Relaxed structures: In2GaAlO6

Biaxial strain was applied to In2GaAlO6 in the (0001) plane. Positive strain is tensile. The atoms and the rest of the lattice relaxed, so that the only stress is the imposed one.

In2GaAlO6 (R3), +1% biaxial strain in the (0001) plane, relaxed in PBEsol (Quantum ESPRESSO):
{"group": "R3", "cell": {"a": 5.222, "c": 13.907}, "sites": [["Al", "3a", 0, 0, 0.8475], ["Ga", "3a", 0, 0, 0.1491], ["In", "3a", 0, 0, 0.362], ["In", "3a", 0, 0, 0.6344], ["O", "9b", 0.0186, 0.3021, 0.7571], ["O", "9b", 0.0468, 0.7019, 0.9119]]}

In2GaAlO6 (R3), +2% biaxial strain in the (0001) plane, relaxed in PBEsol (Quantum ESPRESSO):
{"group": "R3", "cell": {"a": 5.273, "c": 13.798}, "sites": [["Al", "3a", 0, 0, 0.1519], ["Ga", "3a", 0, 0, 0.8516], ["In", "3a", 0, 0, 0.3662], ["In", "3a", 0, 0, 0.6375], ["O", "9b", 0.0121, 0.6324, 0.4213], ["O", "9b", 0.0497, 0.365, 0.9096]]}

In2GaAlO6 (R3), +3% biaxial strain in the (0001) plane, relaxed in PBEsol (Quantum ESPRESSO):
{"group": "R3", "cell": {"a": 5.325, "c": 13.692}, "sites": [["Al", "3a", 0, 0, 0.8487], ["Ga", "3a", 0, 0, 0.1477], ["In", "3a", 0, 0, 0.3629], ["In", "3a", 0, 0, 0.6333], ["O", "9b", 0.0174, 0.3013, 0.757], ["O", "9b", 0.0459, 0.7, 0.9122]]}

In2GaAlO6 (R3), +3% biaxial strain in the (0001) plane, other dimensions held, relaxed in PBEsol (Quantum ESPRESSO):
{"group": "R3", "cell": {"a": 5.325, "c": 14.016}, "sites": [["Al", "3a", 0, 0, 0.8477], ["Ga", "3a", 0, 0, 0.149], ["In", "3a", 0, 0, 0.362], ["In", "3a", 0, 0, 0.6346], ["O", "9b", 0.0175, 0.3015, 0.7572], ["O", "9b", 0.0457, 0.6997, 0.9117]]}
